Crystal record: EuIrAs (P213)

The starting structure is that of EuIrP (P213), with P replaced by As.

Method
VASP relaxed the atoms and the lattice in PBE+U, with PBE PAW potentials (As, Eu, Ir), a 520 eV cutoff, Gaussian smearing of 0.1 eV, U = 6 eV on Eu f and 4×4×4 k-points along the computed cell's own vectors. The spins are collinear and spin–orbit coupling is left out, so no moment has an orbital part. An atom's moment is the part within a sphere round it, so the atoms' moments needn't add up to the cell's. In a test, a search of spin orders like the one below ended with antiparallel spins for three in four known antiferromagnets, and with parallel ones for seven in eight ferromagnets.

Computing times, on virtual CPUs of a shared server
Method | k-points | Work | Runs | Total CPU time
PBE+U (VASP) | 4×4×4 | 1 cell of 12 atoms, relaxed | 7 | 31 h
A total includes any relaxation, mostly from another method's geometry, and further runs for band edges, spin states, other properties or references, whose cells and meshes can differ.

The PBE+U formation energy is against the pure elements, each relaxed by the same method, and has no fitted corrections. In a test on known compounds, such values lay typically 0.05 eV per atom from measured enthalpies, and over 0.18 in one case of ten. It doesn't show whether the crystal is stable against other compounds.

Results
Property | Method and value
Net spin moment of the 12-atom cell | PBE+U gives 28.03 μB
Formation energy | PBE+U gives −0.775 eV/atom
Volume | PBE+U gives 23.41 Å³ per atom

In PBE+U the state given has parallel spins, and no gap or one of under 0.1 eV. Its spins started with sizes of 7 μB on Eu. The crystal was first relaxed from a start with parallel spins, and two other patterns of signs were then tried at that geometry. The first state is the one given. The nearest other had antiparallel spins that cancel, and lay 2 meV per atom of Eu above it. So small a difference leaves the true order open. The relaxation kept the symmetry of the atoms and their starting spins. Any distortions of under 0.02 Å were then averaged out.

Structure
The crystal is cubic, P213 (No. 198), with a = 6.550 Å. These and the sites are of the conventional cell, and the computed one has 12 atoms.

Element | Site | Position | Spin moment in PBE+U (μB)
As | 4a | 0.3315, 0.3315, 0.3315 | −0.02
Eu | 4a | 0.1212, 0.8788, 0.3788 | 6.72
Ir | 4a | 0.0835, 0.4165, 0.5835 | −0.06